Relaxed structures: Co2Hf3Ge4

In Co2Hf3Ge4, one Ge atom in 16 (3-fold site) was replaced by Si or Ga. All runs used one cell of 36 atoms, in which the atoms and the lattice relaxed.

Co2Hf3Ge4 (C2/m), relaxed in HSE12 (doubtful: a missing or small moment may come from starting with too little spin, or none):
{"group": "C2/m", "cell": {"a": 10.129, "b": 3.926, "c": 7.566, "beta": 109.13}, "sites": [["Co", "4i", 0.1956, 0.5, 0.3736], ["Ge", "4i", 0.0815, 0, 0.3919], ["Ge", "4i", 0.2047, 0.5, 0.0754], ["Hf", "2a", 0, 0, 0], ["Hf", "4i", 0.128, 0.5, 0.689]]}

Si substituting for Ge (3-fold site) in Co2Hf3Ge4 (C2/m), 1 in 16, spin-polarized, relaxed in r2SCAN (doubtful: the cells may be in different spin or electronic states, so their differences needn't come from the stated change):
36
Lattice="0 8.0282 0 2.5249 -4.0141 -7.1939 -9.9285 0 -0.0075" pbc="T T T"
Hf -2.436 -2.005 -7.194
Hf -2.436 2.005 -7.194
Hf -7.404 4.014 -7.136
Ge -5.559 -1.999 -6.656
Ge -0.579 0 -6.652
Ge -5.559 1.999 -6.656
Ge -0.595 4.014 -6.664
Hf 0.459 -2.038 -4.972
Hf -4.529 0 -4.972
Hf 0.459 2.038 -4.972
Hf -4.545 4.014 -4.974
Co -6.511 -2.049 -4.552
Co -6.511 2.049 -4.552
Co -1.499 0 -4.545
Co -1.515 4.014 -4.549
Ge -2.618 -2.005 -4.369
Ge -7.577 0 -4.374
Ge -2.618 2.005 -4.369
Si -7.555 4.014 -4.32
Ge 0.203 4.014 -2.863
Ge 0.173 0 -2.822
Ge -4.795 2.012 -2.838
Ge -4.795 6.016 -2.838
Co -5.902 0 -2.665
Co -0.934 2.014 -2.665
Co -5.934 4.014 -2.686
Co -0.934 6.014 -2.665
Hf -2.873 0 -2.232
Hf -7.84 2.009 -2.229
Hf -2.867 4.014 -2.23
Hf -7.84 6.019 -2.229
Ge -6.807 0 -0.539
Ge -1.836 2.004 -0.545
Ge -6.8 4.014 -0.544
Ge -1.836 6.024 -0.545
Hf 0.003 4.014 -0.014

Si substituting for Ge (3-fold site) in Co2Hf3Ge4 (C2/m), 1 in 16, spin-polarized, relaxed in PBEsol:
36
Lattice="0 7.9243 0 2.5274 -3.9621 -7.1354 -9.9477 0 -0.0107" pbc="T T T"
Hf -2.437 -1.982 -7.13
Hf -2.437 1.982 -7.13
Hf -7.409 3.962 -7.071
Ge -5.567 -1.973 -6.602
Ge -0.58 0 -6.597
Ge -5.567 1.973 -6.602
Ge -0.593 3.962 -6.607
Hf 0.479 -2.009 -4.927
Hf -4.519 0 -4.93
Hf 0.479 2.009 -4.927
Hf -4.53 3.962 -4.933
Co -6.506 -2.023 -4.51
Co -1.486 0 -4.501
Co -6.506 2.023 -4.51
Co -1.506 3.962 -4.508
Ge -2.636 -1.977 -4.34
Ge -7.602 0 -4.348
Ge -2.636 1.977 -4.34
Si -7.582 3.962 -4.298
Ge 0.172 0 -2.785
Ge -4.805 1.986 -2.806
Ge 0.201 3.962 -2.828
Ge -4.805 5.938 -2.806
Co -5.937 0 -2.665
Co -0.963 1.988 -2.662
Co -5.968 3.962 -2.684
Co -0.963 5.936 -2.662
Hf -2.905 0 -2.216
Hf -7.88 1.983 -2.217
Hf -2.9 3.962 -2.215
Hf -7.88 5.941 -2.217
Ge -6.811 0 -0.546
Ge -1.829 1.977 -0.545
Ge -6.802 3.962 -0.548
Ge -1.829 5.948 -0.545
Hf -9.94 3.962 -0.021

Si substituting for Ge (3-fold site) in Co2Hf3Ge4 (C2/m), 1 in 16, spin-polarized, relaxed in HSE06 (doubtful: the cells may be in different spin or electronic states, so their differences needn't come from the stated change):
36
Lattice="0 8.0987 0 2.517 -4.0494 -7.2258 -9.8698 0 0.0021" pbc="T T T"
Hf -2.413 -2.022 -7.216
Hf -2.413 2.022 -7.216
Hf -7.353 4.049 -7.161
Ge -5.505 -2.017 -6.679
Ge -0.551 0 -6.682
Ge -5.505 2.017 -6.679
Ge -0.569 4.049 -6.694
Hf 0.459 -2.057 -4.993
Hf -4.496 0 -4.989
Hf 0.459 2.057 -4.993
Hf -4.516 4.049 -4.991
Co -6.509 -2.066 -4.594
Co -1.531 0 -4.596
Co -6.509 2.066 -4.594
Co -1.541 4.049 -4.599
Ge -2.605 -2.025 -4.366
Ge -7.535 0 -4.369
Ge -2.605 2.025 -4.366
Si -7.518 4.049 -4.317
Ge 0.18 0 -2.851
Ge -4.761 2.031 -2.858
Ge 0.203 4.049 -2.89
Ge -4.761 6.067 -2.858
Co -0.9 2.03 -2.652
Co -5.875 4.049 -2.677
Co -0.9 6.069 -2.652
Co -5.837 0 -2.65
Hf -2.836 0 -2.233
Hf -7.774 2.03 -2.226
Hf -2.829 4.049 -2.232
Hf -7.774 6.069 -2.226
Ge -6.776 0 -0.531
Ge -1.838 2.022 -0.54
Ge -6.767 4.049 -0.536
Ge -1.838 6.076 -0.54
Hf -9.864 4.049 -0.003

Si substituting for Ge (3-fold site) in Co2Hf3Ge4 (C2/m), 1 in 16, spin-polarized, relaxed in HSE12 (doubtful):
36
Lattice="0 8.0553 0 2.6219 -4.0277 -7.2758 -10.0161 0 0.0955" pbc="T T T"
Hf -7.404 4.028 -7.128
Ge -5.521 -2.009 -6.669
Ge -0.497 0 -6.72
Ge -5.521 2.009 -6.669
Ge -0.509 4.028 -6.731
Hf 0.539 -2.041 -5.023
Hf -4.498 0 -4.969
Hf 0.539 2.041 -5.023
Hf -4.507 4.028 -4.97
Co -6.543 -2.053 -4.591
Co -1.492 0 -4.638
Co -6.543 2.053 -4.591
Co -1.508 4.028 -4.644
Ge -2.609 -2.012 -4.369
Ge -2.609 2.012 -4.369
Ge -7.6 0 -4.329
Si -7.594 4.028 -4.279
Ge 0.227 0 -2.856
Ge 0.245 4.028 -2.89
Ge -4.796 2.019 -2.814
Ge -4.796 6.037 -2.814
Co -0.884 2.018 -2.597
Co -5.93 4.028 -2.571
Co -0.884 6.037 -2.597
Co -5.899 0 -2.544
Hf -2.901 0 -2.211
Hf -7.903 2.023 -2.16
Hf -2.9 4.028 -2.211
Hf -7.903 6.032 -2.16
Ge -6.887 0 -0.452
Ge -1.872 2.013 -0.507
Ge -6.873 4.028 -0.454
Ge -1.872 6.042 -0.507
Hf -5.008 2.016 0.048
Hf -5.008 6.039 0.048
Hf -10.009 4.028 0.09

Ga substituting for Ge (3-fold site) in Co2Hf3Ge4 (C2/m), 1 in 16, spin-polarized, relaxed in r2SCAN (doubtful: the cells may be in different spin or electronic states, so their differences needn't come from the stated change):
36
Lattice="0 8.0812 0 2.5324 -4.0406 -7.2016 -9.9094 0 0.0102" pbc="T T T"
Ge -5.553 -2.02 -6.659
Ge -0.589 0 -6.666
Ge -5.553 2.02 -6.659
Ge -0.561 4.041 -6.653
Hf 0.43 -2.005 -4.965
Hf -4.526 0 -4.968
Hf 0.43 2.005 -4.965
Hf -4.548 4.041 -4.961
Co -6.452 -2.003 -4.539
Co -1.51 0 -4.543
Co -6.452 2.003 -4.539
Co -1.495 4.041 -4.541
Ge -2.605 -2.024 -4.367
Ge -7.56 0 -4.353
Ge -2.605 2.024 -4.367
Ga -7.56 4.041 -4.357
Ge 0.177 0 -2.831
Ge -4.774 2.015 -2.833
Ge 0.209 4.041 -2.844
Ge -4.774 6.067 -2.833
Co -0.921 2.024 -2.652
Co -0.921 6.058 -2.652
Co -5.874 0 -2.639
Co -5.835 4.041 -2.618
Hf -2.854 0 -2.225
Hf -7.8 2.026 -2.225
Hf -2.851 4.041 -2.23
Hf -7.8 6.055 -2.225
Ge -6.801 0 -0.525
Ge -1.85 2.023 -0.535
Ge -6.793 4.041 -0.523
Ge -1.85 6.058 -0.535
Hf -0.006 0 -0.02
Hf -4.951 2.012 0
Hf -0.013 4.041 -0.004
Hf -4.951 6.069 0

Ga substituting for Ge (3-fold site) in Co2Hf3Ge4 (C2/m), 1 in 16, spin-polarized, relaxed in PBEsol:
36
Lattice="0 7.9795 0 2.5385 -3.9898 -7.1453 -9.9229 0 0.0138" pbc="T T T"
Ge -5.566 -1.995 -6.601
Ge -0.599 0 -6.611
Ge -5.566 1.995 -6.601
Ge -0.564 3.99 -6.594
Hf 0.449 -1.976 -4.923
Hf -4.508 0 -4.922
Hf 0.449 1.976 -4.923
Hf -4.525 3.99 -4.916
Co -6.433 -1.978 -4.484
Co -1.487 0 -4.495
Co -6.433 1.978 -4.484
Co -1.48 3.99 -4.494
Ge -2.611 -1.997 -4.339
Ge -7.573 0 -4.332
Ge -2.611 1.997 -4.339
Ga -7.573 3.99 -4.338
Ge 0.187 0 -2.802
Ge -4.77 1.99 -2.796
Ge 0.214 3.99 -2.818
Ge -4.77 5.989 -2.796
Co -5.904 0 -2.623
Co -0.937 1.997 -2.638
Co -5.871 3.99 -2.61
Co -0.937 5.982 -2.638
Hf -2.877 0 -2.207
Hf -7.828 2.005 -2.21
Hf -2.873 3.99 -2.213
Hf -7.828 5.975 -2.21
Ge -6.81 0 -0.52
Ge -1.848 1.998 -0.532
Ge -6.797 3.99 -0.517
Ge -1.848 5.982 -0.532
Hf -0.012 0 -0.023
Hf -4.959 1.984 0.002
Hf -0.015 3.99 -0.013
Hf -4.959 5.996 0.002

Ga substituting for Ge (3-fold site) in Co2Hf3Ge4 (C2/m), 1 in 16, spin-polarized, relaxed in HSE12 (doubtful):
36
Lattice="0 8.1023 0 2.6246 -4.0511 -7.2941 -10.0007 0 0.105" pbc="T T T"
Hf -2.371 -2.033 -7.24
Hf -2.371 2.033 -7.24
Ge -5.515 -2.027 -6.684
Ge -0.516 0 -6.748
Ge -5.515 2.027 -6.684
Ge -0.478 4.051 -6.733
Hf 0.498 -1.999 -5.034
Hf -4.494 0 -4.976
Hf 0.498 1.999 -5.034
Hf -4.52 4.051 -4.96
Co -6.496 -2.016 -4.588
Co -1.507 0 -4.649
Co -6.496 2.016 -4.588
Co -1.494 4.051 -4.645
Ge -2.601 -2.028 -4.38
Ge -2.601 2.028 -4.38
Ge -7.599 0 -4.319
Ga -7.62 4.051 -4.33
Ge 0.219 0 -2.868
Ge 0.269 4.051 -2.882
Ge -4.781 2.029 -2.81
Ge -4.781 6.074 -2.81
Co -0.873 2.034 -2.6
Co -0.873 6.069 -2.6
Co -5.867 0 -2.529
Co -5.864 4.051 -2.52
Hf -2.876 0 -2.211
Hf -7.875 2.012 -2.156
Hf -2.864 4.051 -2.219
Hf -7.875 6.09 -2.156
Ge -1.876 2.03 -0.506
Ge -1.876 6.072 -0.506
Ge -6.879 0 -0.436
Ge -6.887 4.051 -0.442
Hf 0.002 0 -0.039
Hf -0.013 4.051 -0.009
